Zr4CuSe4S4 (F-43m)

The starting structure is a calculated one, made by putting other elements into a structure from the Materials Project or the Crystallography Open Database and relaxing it with the learned potential PET-OMat.

Our DFT code relaxed the cell in r2SCAN, with our DFT code's soft PAW datasets, plane waves to 500 eV, Gaussian smearing of 0.1 eV. That geometry also served for the hybrid HSE06 (our DFT code). A copy was also relaxed with PBEsol (our DFT code) and the machine-learned potential SevenNet-l3i5.

Computing times, on virtual CPUs of a shared AMD EPYC server
Method | k-points | One run
r2SCAN (our DFT code) | 6×6×6 | 1.8 min on 1 CPU
r2SCAN (VASP) | 6×6×6 | not given
PBEsol (our DFT code) | 6×6×6 | 54 s on 1 CPU
r2SCAN+SOC (our DFT code) | 6×6×6 | 2.4 min on 2 CPUs
TM (VASP) | 6×6×6 | not given
HSE06 (our DFT code) | 6×6×6 | 70 s on 12 CPUs
HSEsol (our DFT code) | 6×6×6 | 68 s on 12 CPUs
SevenNet-l3i5 | n/a | under 1 s on 1 CPU
One run is the wall time to compute the 13-atom cell from scratch, at fixed geometry with those k-points, plus any analysis of its bands, orbitals and charges, which differs between methods.

The formation energy's elemental references include the S8 molecule. HSE06 tends to make a metal's bands too wide and its moments too large, so a GGA is often nearer to measurement. The density of states is a broadened average over interpolated bands, and can be 20% or more from the value at the Fermi level itself.

data_Zr4CuSe4S4
_symmetry_space_group_name_H-M 'F-43m'
_symmetry_Int_Tables_number 216
_cell_length_a 10.558
_cell_length_b 10.558
_cell_length_c 10.558
_cell_angle_alpha 90
_cell_angle_beta 90
_cell_angle_gamma 90
loop_
_atom_site_label
_atom_site_fract_x
_atom_site_fract_y
_atom_site_fract_z
S1 0.1276 0.1276 0.1276
Cu1 0 0 0
Se1 0.1278 0.1278 0.6278
Zr1 0.1253 0.1253 0.3747

Property | r2SCAN | HSE06 | PBEsol | SevenNet-l3i5
Formation energy (eV/atom) | −1.565 | n/a | −1.372 | −1.312
Volume per atom (Å³) | 22.63 | n/a | 21.59 | 22.98
Bulk modulus (GPa) | n/a | n/a | 69 | 59
Density of states within 0.4 eV of E_F (states/eV per atom) | 0.31 | 0.26 | 0.29 | n/a
Shear modulus (GPa) | n/a | n/a | 31 | 24
Debye temperature from elasticity (K) | n/a | n/a | 293 | 263
Highest phonon at Γ (cm⁻¹) | n/a | n/a | 367 | 338

It has no band gap in r2SCAN, and the states at the Fermi level are mainly Zr d. It has none in HSE06 or HSEsol either.

At 0 K, PBEsol finds no imaginary vibration at the zone centre.